Tetragonal ZrSc3Fe2Pd2 from first principles

This crystal was built from Zr2FePd (P4/mmm) by replacing 75% of the Zr by Sc in an ordered pattern.

How was it computed?
The geometry is from r2SCAN (our DFT code, 500 eV cutoff) under symmetry constraints. Values from PBEsol (our DFT code), the machine-learned potential PET-OMat-S and OFR2 (VASP) follow a separate relaxation.

Computing times, on virtual CPUs of a shared AMD EPYC server
Method | k-points | One run
r2SCAN (our DFT code) | 8×8×8 | 70 s on 1 CPU
PBEsol (our DFT code) | 8×8×8 | 58 s on 1 CPU
OFR2 (VASP) | 8×8×8 | not given
PET-OMat-S | n/a | under 1 s on 1 CPU
PBEsol+DMFT (w2dynamics) | 8×8×8 | not given
One run is the wall time to compute the 8-atom cell from scratch, at fixed geometry with those k-points, plus any analysis of its bands, orbitals and charges, which differs between methods. DMFT's k-points and times are for primitive cells, which can have fewer atoms, and one run covers its bands and all the iterations of its loop.

The properties listed below are for a state with no moment on Fe. OFR2 is an orbital-free form of r2SCAN, made for metals, which takes the density's Laplacian in place of the kinetic energy density. The density of states is a broadened average over interpolated bands, and can be 20% or more from the value at the Fermi level itself.

What does the calculation predict?
Property | r2SCAN | PBEsol | PET-OMat-S | OFR2
Formation energy (eV/atom) | −0.426 | −0.536 | −0.518 | −0.499
Volume per atom (Å³) | 16.52 | 16.06 | 16.77 | 16.25
Bulk modulus (GPa) | n/a | 137 | 114 | n/a
Density of states within 0.4 eV of E_F (states/eV per atom) | 0.47 | 0.56 | n/a | 0.51
Shear modulus (GPa) | n/a | 52 | 45 | n/a
Debye temperature from elasticity (K) | n/a | 357 | 335 | n/a

It has no band gap in r2SCAN. Dynamical mean-field theory (PBEsol+DMFT in w2dynamics; U = 6.6 eV and J = 0.82 eV on Fe d; U = 5.1 eV and J = 0.7 eV on Pd d) describes the paramagnet at 600 K. Such results depend on U and J. The paramagnet is a Fermi liquid. It has a mass enhancement of 1.3 and no large unscreened d moment.

What is known of its stability?
At 0 K, r2SCAN finds no imaginary vibration at the zone centre. Its r2SCAN energy of mixing from Zr2FePd and Sc2FePd in the P4/mmm structure is +4 meV/atom.

Where are the atoms?
data_ZrSc3Fe2Pd2
_symmetry_space_group_name_H-M 'I4mm'
_symmetry_Int_Tables_number 107
_cell_length_a 4.478
_cell_length_b 4.478
_cell_length_c 13.18
_cell_angle_alpha 90
_cell_angle_beta 90
_cell_angle_gamma 90
loop_
_atom_site_label
_atom_site_fract_x
_atom_site_fract_y
_atom_site_fract_z
Fe1 0 0.5 0.4982
Sc1 0 0 0.1183
Sc2 0 0 0.6147
Sc3 0 0 0.3836
Zr1 0 0 0.8876
Pd1 0 0.5 0.2497